Relaxed structures: Pb2ZrTiO6

Hydrostatic pressure was applied to Pb2ZrTiO6. The atoms and the lattice relaxed at each pressure.

Pb2ZrTiO6 (P4/mmm), unstable to distortion according to a learned potential, relaxed in LAK (VASP):
{"group": "P4/mmm", "cell": {"a": 4.109, "c": 8.146}, "sites": [["O", "2e", 0, 0.5, 0.5], ["O", "2f", 0, 0.5, 0], ["O", "2g", 0, 0, 0.237], ["Pb", "2h", 0.5, 0.5, 0.2362], ["Ti", "1a", 0, 0, 0], ["Zr", "1b", 0, 0, 0.5]]}

Pb2ZrTiO6 (P4/mmm), at 2.5 GPa, relaxed in PBEsol (GPAW):
{"group": "P4/mmm", "cell": {"a": 4.03, "c": 7.984}, "sites": [["O", "2e", 0, 0.5, 0.5], ["O", "2f", 0, 0.5, 0], ["O", "2g", 0, 0, 0.2383], ["Pb", "2h", 0.5, 0.5, 0.2372], ["Ti", "1a", 0, 0, 0], ["Zr", "1b", 0, 0, 0.5]]}

Pb2ZrTiO6 (P4/mmm), at 2.5 GPa, relaxed in LAK (VASP):
{"group": "P4/mmm", "cell": {"a": 4.089, "c": 8.108}, "sites": [["O", "2e", 0, 0.5, 0.5], ["O", "2f", 0, 0.5, 0], ["O", "2g", 0, 0, 0.2372], ["Pb", "2h", 0.5, 0.5, 0.2366], ["Ti", "1a", 0, 0, 0], ["Zr", "1b", 0, 0, 0.5]]}

Pb2ZrTiO6 (P4/mmm), at 5 GPa, relaxed in PBEsol (GPAW):
{"group": "P4/mmm", "cell": {"a": 4.012, "c": 7.951}, "sites": [["O", "2e", 0, 0.5, 0.5], ["O", "2f", 0, 0.5, 0], ["O", "2g", 0, 0, 0.2385], ["Pb", "2h", 0.5, 0.5, 0.2376], ["Ti", "1a", 0, 0, 0], ["Zr", "1b", 0, 0, 0.5]]}

Pb2ZrTiO6 (P4/mmm), at 5 GPa, relaxed in LAK (VASP):
{"group": "P4/mmm", "cell": {"a": 4.071, "c": 8.071}, "sites": [["O", "2e", 0, 0.5, 0.5], ["O", "2f", 0, 0.5, 0], ["O", "2g", 0, 0, 0.2373], ["Pb", "2h", 0.5, 0.5, 0.2367], ["Ti", "1a", 0, 0, 0], ["Zr", "1b", 0, 0, 0.5]]}

Pb2ZrTiO6 (P4/mmm), at 7.5 GPa, relaxed in PBEsol (GPAW):
{"group": "P4/mmm", "cell": {"a": 3.995, "c": 7.919}, "sites": [["O", "2e", 0, 0.5, 0.5], ["O", "2f", 0, 0.5, 0], ["O", "2g", 0, 0, 0.2386], ["Pb", "2h", 0.5, 0.5, 0.2379], ["Ti", "1a", 0, 0, 0], ["Zr", "1b", 0, 0, 0.5]]}

Pb2ZrTiO6 (P4/mmm), at 7.5 GPa, relaxed in LDA (VASP):
{"group": "P4/mmm", "cell": {"a": 3.974, "c": 7.869}, "sites": [["O", "2e", 0, 0.5, 0.5], ["O", "2f", 0, 0.5, 0], ["O", "2g", 0, 0, 0.2378], ["Pb", "2h", 0.5, 0.5, 0.2373], ["Ti", "1a", 0, 0, 0], ["Zr", "1b", 0, 0, 0.5]]}

Pb2ZrTiO6 (P4/mmm), at 7.5 GPa, relaxed in LAK (VASP):
{"group": "P4/mmm", "cell": {"a": 4.054, "c": 8.038}, "sites": [["O", "2e", 0, 0.5, 0.5], ["O", "2f", 0, 0.5, 0], ["O", "2g", 0, 0, 0.2375], ["Pb", "2h", 0.5, 0.5, 0.2371], ["Ti", "1a", 0, 0, 0], ["Zr", "1b", 0, 0, 0.5]]}
